Relaxed structures: PtSe2

In PtSe2, every Pt atom was replaced by Zr, Sn, Hf or Ta. Each began in the structure of PtSe2, and the atoms and the lattice relaxed within its symmetry.

ZrSe2 (P-3m1), relaxed in LDA (SIESTA):
{"group": "P-3m1", "cell": {"a": 3.716, "c": 5.957}, "sites": [["Se", "2d", "1/3", "2/3", 0.266], ["Zr", "1a", 0, 0, 0]]}

TaSe2 (P-3m1), relaxed in LDA (SIESTA):
{"group": "P-3m1", "cell": {"a": 3.427, "c": 6.059}, "sites": [["Se", "2d", "1/3", "2/3", 0.2739], ["Ta", "1a", 0, 0, 0]]}

ZrSe2 (P-3m1), held on the lattice of PtSe2, relaxed in PBE+D3(BJ) (VASP):
{"group": "P-3m1", "cell": {"a": 3.772, "c": 4.818}, "sites": [["Se", "2d", "1/3", "2/3", 0.2912], ["Zr", "1a", 0, 0, 0]]}

ZrSe2 (P-3m1), held on the lattice of PtSe2, relaxed in r2SCAN+rVV10 (VASP) (doubtful: it relaxed to a cell whose proportions differ from the given one's by over 8%):
{"group": "P-3m1", "cell": {"a": 3.734, "c": 5.286}, "sites": [["Se", "2d", "1/3", "2/3", 0.2841], ["Zr", "1a", 0, 0, 0]]}

ZrSe2 (P-3m1), held on the lattice of PtSe2, relaxed in LDA (SIESTA):
{"group": "P-3m1", "cell": {"a": 3.742, "c": 4.893}, "sites": [["Se", "2d", "1/3", "2/3", 0.2891], ["Zr", "1a", 0, 0, 0]]}
